Relaxed structures: Y2Ga2AlN5

In Y2Ga2AlN5, every N atom was replaced by As or Sb. Each began in the structure of Y2Ga2AlN5, and the atoms and the lattice relaxed within its symmetry.

Y2Ga2AlN5 (R3m), relaxed in HSE06:
{"group": "R3m", "cell": {"a": 3.364, "c": 42.091}, "sites": [["Al", "3a", 0, 0, 0.9957], ["Ga", "3a", 0, 0, 0.6034], ["Ga", "3a", 0, 0, 0.7991], ["N", "3a", 0, 0, 0.1474], ["N", "3a", 0, 0, 0.3427], ["N", "3a", 0, 0, 0.5574], ["N", "3a", 0, 0, 0.7531], ["N", "3a", 0, 0, 0.951], ["Y", "3a", 0, 0, 0.2022], ["Y", "3a", 0, 0, 0.3979]]}

Y2Ga2AlN5 (R3m), relaxed in r2SCAN+D3(BJ):
{"group": "R3m", "cell": {"a": 3.351, "c": 42.111}, "sites": [["Al", "3a", 0, 0, 0.0043], ["Ga", "3a", 0, 0, 0.2008], ["Ga", "3a", 0, 0, 0.3965], ["N", "3a", 0, 0, 0.0489], ["N", "3a", 0, 0, 0.2467], ["N", "3a", 0, 0, 0.4424], ["N", "3a", 0, 0, 0.6575], ["N", "3a", 0, 0, 0.8527], ["Y", "3a", 0, 0, 0.6023], ["Y", "3a", 0, 0, 0.798]]}

Y2Ga2AlN5 (R3m), relaxed in LC-ωPBE:
{"group": "R3m", "cell": {"a": 3.347, "c": 41.88}, "sites": [["Al", "3a", 0, 0, 0.0045], ["Ga", "3a", 0, 0, 0.2009], ["Ga", "3a", 0, 0, 0.3967], ["N", "3a", 0, 0, 0.0492], ["N", "3a", 0, 0, 0.2466], ["N", "3a", 0, 0, 0.4425], ["N", "3a", 0, 0, 0.6573], ["N", "3a", 0, 0, 0.8527], ["Y", "3a", 0, 0, 0.6019], ["Y", "3a", 0, 0, 0.7978]]}

Y2Ga2AlAs5 (R3m), unstable to distortion according to a learned potential, relaxed in PBEsol:
{"group": "R3m", "cell": {"a": 4.126, "c": 53.823}, "sites": [["Al", "3a", 0, 0, 0.0037], ["As", "3a", 0, 0, 0.0496], ["As", "3a", 0, 0, 0.2462], ["As", "3a", 0, 0, 0.4426], ["As", "3a", 0, 0, 0.6558], ["As", "3a", 0, 0, 0.8523], ["Ga", "3a", 0, 0, 0.2005], ["Ga", "3a", 0, 0, 0.3969], ["Y", "3a", 0, 0, 0.603], ["Y", "3a", 0, 0, 0.7994]]}

Y2Ga2AlAs5 (R3m), unstable to distortion according to a learned potential, relaxed in r2SCAN:
{"group": "R3m", "cell": {"a": 4.159, "c": 53.903}, "sites": [["Al", "3a", 0, 0, 0.0037], ["As", "3a", 0, 0, 0.0495], ["As", "3a", 0, 0, 0.2463], ["As", "3a", 0, 0, 0.4426], ["As", "3a", 0, 0, 0.656], ["As", "3a", 0, 0, 0.8524], ["Ga", "3a", 0, 0, 0.2006], ["Ga", "3a", 0, 0, 0.3969], ["Y", "3a", 0, 0, 0.6028], ["Y", "3a", 0, 0, 0.7991]]}

Y2Ga2AlAs5 (R3m), unstable to distortion according to a learned potential, relaxed in LC-ωPBE:
{"group": "R3m", "cell": {"a": 4.112, "c": 53.352}, "sites": [["Al", "3a", 0, 0, 0.9959], ["As", "3a", 0, 0, 0.1472], ["As", "3a", 0, 0, 0.3437], ["As", "3a", 0, 0, 0.5578], ["As", "3a", 0, 0, 0.7542], ["As", "3a", 0, 0, 0.9502], ["Ga", "3a", 0, 0, 0.6033], ["Ga", "3a", 0, 0, 0.7995], ["Y", "3a", 0, 0, 0.201], ["Y", "3a", 0, 0, 0.3973]]}

Y2Ga2AlSb5 (R3m), unstable to distortion according to a learned potential, relaxed in PBEsol:
{"group": "R3m", "cell": {"a": 4.423, "c": 58.398}, "sites": [["Al", "3a", 0, 0, 0.0038], ["Ga", "3a", 0, 0, 0.2004], ["Ga", "3a", 0, 0, 0.397], ["Sb", "3a", 0, 0, 0.0497], ["Sb", "3a", 0, 0, 0.2459], ["Sb", "3a", 0, 0, 0.4425], ["Sb", "3a", 0, 0, 0.6556], ["Sb", "3a", 0, 0, 0.8523], ["Y", "3a", 0, 0, 0.6032], ["Y", "3a", 0, 0, 0.7998]]}

Y2Ga2AlSb5 (R3m), unstable to distortion according to a learned potential, relaxed in r2SCAN:
{"group": "R3m", "cell": {"a": 4.471, "c": 58.559}, "sites": [["Al", "3a", 0, 0, 0.0038], ["Ga", "3a", 0, 0, 0.2005], ["Ga", "3a", 0, 0, 0.397], ["Sb", "3a", 0, 0, 0.0497], ["Sb", "3a", 0, 0, 0.246], ["Sb", "3a", 0, 0, 0.4425], ["Sb", "3a", 0, 0, 0.6557], ["Sb", "3a", 0, 0, 0.8523], ["Y", "3a", 0, 0, 0.603], ["Y", "3a", 0, 0, 0.7995]]}

Y2Ga2AlSb5 (R3m), unstable to distortion according to a learned potential, relaxed in r2SCAN+D3(BJ):
{"group": "R3m", "cell": {"a": 4.442, "c": 58.355}, "sites": [["Al", "3a", 0, 0, 0.0038], ["Ga", "3a", 0, 0, 0.2004], ["Ga", "3a", 0, 0, 0.3969], ["Sb", "3a", 0, 0, 0.0497], ["Sb", "3a", 0, 0, 0.2459], ["Sb", "3a", 0, 0, 0.4424], ["Sb", "3a", 0, 0, 0.6558], ["Sb", "3a", 0, 0, 0.8523], ["Y", "3a", 0, 0, 0.6031], ["Y", "3a", 0, 0, 0.7996]]}

Y2Ga2AlSb5 (R3m), unstable to distortion according to a learned potential, relaxed in LC-ωPBE:
{"group": "R3m", "cell": {"a": 4.405, "c": 57.879}, "sites": [["Al", "3a", 0, 0, 0.9958], ["Ga", "3a", 0, 0, 0.6032], ["Ga", "3a", 0, 0, 0.7996], ["Sb", "3a", 0, 0, 0.1472], ["Sb", "3a", 0, 0, 0.3439], ["Sb", "3a", 0, 0, 0.5581], ["Sb", "3a", 0, 0, 0.7546], ["Sb", "3a", 0, 0, 0.9501], ["Y", "3a", 0, 0, 0.2006], ["Y", "3a", 0, 0, 0.3971]]}
